Cubic Ti2MoCu from first principles

This crystal was built from Ti2MoAl (Fm-3m) by replacing Al by Cu.

Method
r2SCAN: meta-GGA DFT (our DFT code), gave the structure
PBEsol: plane-wave DFT (our DFT code), relaxed for itself

Computing times, on virtual CPUs of a shared AMD EPYC server
Method | k-points | One run
r2SCAN (our DFT code) | 10×10×10 | 14 s on 1 CPU
PBEsol (our DFT code) | 10×10×10 | 11 s on 1 CPU
v2-sregTM (VASP) | 10×10×10 | not given
LAK (VASP) | 10×10×10 | not given
HSE06 (our DFT code) | 8×8×8 | 46 s on 2 CPUs
One run is the wall time to compute the 4-atom cell from scratch, at fixed geometry with those k-points, plus any analysis of its bands, orbitals and charges, which differs between methods.

The plasma energy is the unscreened one, from the bands' slopes on the Fermi surface, which was sampled on a fine grid of its own, and not on the k-mesh. It is not the plasmon's energy, which is shifted by transitions between bands. Among metals that have been measured, Drude fits to optical data mostly come within 10% of such values for simple and noble metals. They are up to about 40% lower for transition metals and their compounds, and lower still for strongly correlated ones. The resistivity is only the part that phonons cause in a perfect, ordered crystal, by the Boltzmann equation with harmonic phonons and no thermal expansion. In tests, half of 74 compounds measured 1.1 to 2 times r2SCAN's value, or 1.2 to 2.1 times PBEsol's, in part from their defects. A quarter measured more, carbides often several times as much, and a few about a third less than was computed.

Structure
data_Ti2MoCu
_symmetry_space_group_name_H-M 'Fm-3m'
_symmetry_Int_Tables_number 225
_cell_length_a 6.196
_cell_length_b 6.196
_cell_length_c 6.196
_cell_angle_alpha 90
_cell_angle_beta 90
_cell_angle_gamma 90
loop_
_atom_site_label
_atom_site_fract_x
_atom_site_fract_y
_atom_site_fract_z
Cu1 0 0 0.5
Ti1 0.25 0.25 0.25
Mo1 0 0 0

Properties
Method | Formation energy (eV/atom) | Volume per atom (Å³) | Resistivity from phonons at 300 K (mean over directions), in μΩ cm | Drude plasma energy (mean over directions), in eV
r2SCAN | −0.124 | 14.87 | 17.5 | 4.61
PBEsol | −0.130 | 14.54 | 17.1 | 4.66

It has no band gap in r2SCAN, and the states at the Fermi level are mainly Ti d. It has none in HSE06 either. The force field EAM disagrees on the volume per atom, giving 15.94 Å³.

Stability
At 0 K, r2SCAN finds no imaginary vibration in a supercell of 256 atoms.